Relaxed structures: Ga3AlP3As

In Ga3AlP3As, a fraction x of the Ga atoms was replaced by In. Every composition used one cell of 16 atoms with 6 of these sites, and the atoms and the lattice relaxed.

Ga3AlP3As (Cm), relaxed in PBE (VASP):
{"group": "Cm", "cell": {"a": 6.81, "b": 3.934, "c": 13.054, "beta": 100.03}, "sites": [["Al", "2a", 0.002, 0, 0.006], ["As", "2a", 0.4378, 0.5, 0.8133], ["Ga", "2a", 0.248, 0, 0.7438], ["Ga", "2a", 0.2506, 0.5, 0.2518], ["Ga", "2a", 0.4994, 0, 0.4983], ["P", "2a", 0.1862, 0, 0.5588], ["P", "2a", 0.1884, 0.5, 0.0655], ["P", "2a", 0.4375, 0, 0.3126]]}

Ga3AlP3As (Cm), relaxed in LDA (SIESTA):
{"group": "Cm", "cell": {"a": 6.716, "b": 3.88, "c": 12.871, "beta": 100.03}, "sites": [["Al", "2a", 0.498, 0.5, 0.9942], ["As", "2a", 0.0624, 0, 0.1871], ["Ga", "2a", 0.0006, 0.5, 0.5017], ["Ga", "2a", 0.2492, 0, 0.7478], ["Ga", "2a", 0.2522, 0.5, 0.2565], ["P", "2a", 0.0624, 0.5, 0.6873], ["P", "2a", 0.3113, 0, 0.934], ["P", "2a", 0.3139, 0.5, 0.4415]]}

InGa2AlP3As (Cm), relaxed in PBE (VASP):
{"group": "Cm", "cell": {"a": 26.338, "b": 4.006, "c": 6.954, "beta": 95.13}, "sites": [["Al", "2a", 0.0013, 0, 0.0065], ["Al", "2a", 0.0049, 0.5, 0.4956], ["As", "2a", 0.4067, 0.5, 0.9868], ["As", "2a", 0.4111, 0, 0.4514], ["Ga", "2a", 0.1274, 0, 0.3756], ["Ga", "2a", 0.249, 0.5, 0.2505], ["Ga", "2a", 0.249, 0, 0.7491], ["Ga", "2a", 0.3704, 0, 0.1237], ["In", "2a", 0.1239, 0.5, 0.8758], ["In", "2a", 0.3737, 0.5, 0.625], ["P", "2a", 0.0259, 0.5, 0.8424], ["P", "2a", 0.0353, 0, 0.3442], ["P", "2a", 0.1578, 0.5, 0.2311], ["P", "2a", 0.1584, 0, 0.707], ["P", "2a", 0.2766, 0.5, 0.5921], ["P", "2a", 0.2787, 0, 0.0933]]}

InGa2AlP3As (Cm), relaxed in LDA (SIESTA):
{"group": "Cm", "cell": {"a": 25.945, "b": 3.949, "c": 6.854, "beta": 95.12}, "sites": [["Al", "2a", 0.4951, 0, 0.5047], ["Al", "2a", 0.4988, 0.5, 0.9929], ["As", "2a", 0.0891, 0.5, 0.5487], ["As", "2a", 0.0935, 0, 0.0133], ["Ga", "2a", 0.1299, 0.5, 0.8765], ["Ga", "2a", 0.2509, 0.5, 0.2504], ["Ga", "2a", 0.2509, 0, 0.7498], ["Ga", "2a", 0.3723, 0.5, 0.6247], ["In", "2a", 0.1264, 0, 0.375], ["In", "2a", 0.3763, 0, 0.1242], ["P", "2a", 0.2215, 0.5, 0.9067], ["P", "2a", 0.2234, 0, 0.4079], ["P", "2a", 0.3416, 0.5, 0.2925], ["P", "2a", 0.3421, 0, 0.7694], ["P", "2a", 0.4643, 0.5, 0.6556], ["P", "2a", 0.474, 0, 0.1575]]}

In2GaAlP3As (Cm), relaxed in PBE (VASP):
{"group": "Cm", "cell": {"a": 7.075, "b": 4.086, "c": 13.634, "beta": 99.98}, "sites": [["Al", "2a", 0.002, 0, 0.006], ["As", "2a", 0.4408, 0.5, 0.8226], ["Ga", "2a", 0.4991, 0, 0.4974], ["In", "2a", 0.2477, 0, 0.7433], ["In", "2a", 0.2503, 0.5, 0.2508], ["P", "2a", 0.1839, 0, 0.5518], ["P", "2a", 0.1861, 0.5, 0.0581], ["P", "2a", 0.44, 0, 0.3201]]}

In2GaAlP3As (Cm), relaxed in LDA (SIESTA):
{"group": "Cm", "cell": {"a": 6.969, "b": 4.026, "c": 13.42, "beta": 99.99}, "sites": [["Al", "2a", 0.0021, 0, 0.0061], ["As", "2a", 0.4407, 0.5, 0.8221], ["Ga", "2a", 0.4992, 0, 0.4979], ["In", "2a", 0.2476, 0, 0.7429], ["In", "2a", 0.2503, 0.5, 0.2508], ["P", "2a", 0.1838, 0, 0.5516], ["P", "2a", 0.1862, 0.5, 0.0585], ["P", "2a", 0.4401, 0, 0.3202]]}

In5GaAl2P6As2 (Cm), relaxed in LDA (SIESTA):
{"group": "Cm", "cell": {"a": 26.737, "b": 4.062, "c": 7.041, "beta": 95.07}, "sites": [["Al", "2a", 0.4956, 0.5, 0.9992], ["Al", "2a", 0.4984, 0, 0.499], ["As", "2a", 0.0868, 0, 0.0302], ["As", "2a", 0.0902, 0.5, 0.5295], ["Ga", "2a", 0.2509, 0.5, 0.2498], ["In", "2a", 0.1257, 0.5, 0.8792], ["In", "2a", 0.1278, 0, 0.3725], ["In", "2a", 0.2508, 0, 0.7499], ["In", "2a", 0.3752, 0, 0.1285], ["In", "2a", 0.377, 0.5, 0.6214], ["P", "2a", 0.2204, 0.5, 0.9219], ["P", "2a", 0.2228, 0, 0.393], ["P", "2a", 0.3397, 0.5, 0.2799], ["P", "2a", 0.3453, 0, 0.7812], ["P", "2a", 0.4708, 0, 0.1593], ["P", "2a", 0.4726, 0.5, 0.6554]]}

In3AlP3As (Cm), relaxed in PBE (VASP):
{"group": "Cm", "cell": {"a": 7.216, "b": 4.168, "c": 13.873, "beta": 100.0}, "sites": [["Al", "2a", 0.0018, 0, 0.0054], ["As", "2a", 0.4415, 0.5, 0.8246], ["In", "2a", 0.2482, 0.5, 0.2444], ["In", "2a", 0.2503, 0, 0.7508], ["In", "2a", 0.4992, 0, 0.498], ["P", "2a", 0.1848, 0.5, 0.0544], ["P", "2a", 0.1875, 0, 0.5628], ["P", "2a", 0.4366, 0, 0.3096]]}

In3AlP3As (Cm), relaxed in LDA (SIESTA):
{"group": "Cm", "cell": {"a": 7.105, "b": 4.104, "c": 13.647, "beta": 100.01}, "sites": [["Al", "2a", 0.002, 0, 0.0057], ["As", "2a", 0.4414, 0.5, 0.8242], ["In", "2a", 0.2482, 0.5, 0.2445], ["In", "2a", 0.2501, 0, 0.7505], ["In", "2a", 0.4993, 0, 0.498], ["P", "2a", 0.185, 0.5, 0.0548], ["P", "2a", 0.1875, 0, 0.5626], ["P", "2a", 0.4365, 0, 0.3096]]}
